Crystal record: Ga4PAsSb2 (R3m)

This crystal was built from Al4PAsSb2 (R3m; itself made from AlAs by substitution) by replacing Al by Ga.

How was it computed?
PBE: plane-wave DFT (VASP), gave the structure
PET-OMAD-S: machine-learned potential, relaxed for itself

Computing times, on virtual CPUs of a shared server
Method | k-points | One run
PBE (VASP) | 9×9×9 | 2.9 min on 6 CPUs
PET-OMAD-S | n/a | under 1 s on 1 CPU
One run is the wall time to compute the 8-atom cell from scratch, at fixed geometry with those k-points, plus any analysis of its bands, orbitals and charges, which differs between methods.

The density of states is a broadened average over interpolated bands, and can be 20% or more from the value at the Fermi level itself. The formation energy's elemental references include orthorhombic P.

Where are the atoms?
The crystal is trigonal (R3m). Its primitive cell in JSON:
{"lattice_angstrom": [[2.0966, 3.6314, 0.0], [2.0966, -3.6314, 0.0], [0.0, 2.421, -13.6992]], "species": ["Ga", "Ga", "Ga", "Ga", "P", "As", "Sb", "Sb"], "fractional": [[0.0056, 0.9944, 0.9833], [0.2497, 0.7503, 0.2508], [0.4935, 0.5065, 0.5196], [0.7517, 0.2483, 0.7449], [0.81, 0.19, 0.57], [0.0659, 0.9341, 0.8023], [0.3146, 0.6854, 0.0561], [0.559, 0.441, 0.3231]]}

What does the calculation predict?
Property | Method and value
Formation energy (eV/atom) | PBE gives −0.216, PET-OMAD-S gives −0.190
Volume per atom (Å³) | PBE gives 26.08, PET-OMAD-S gives 24.82
Bulk modulus (GPa) | PET-OMAD-S gives 57
Density of states at E_F (states/eV per atom) | PBE gives 0.04

It has no band gap in PBE, and the states at the Fermi level are mainly Sb p and Ga p.

What is known of its stability?
At 0 K, PET-OMAD-S finds no imaginary vibration in a supercell of 32 atoms.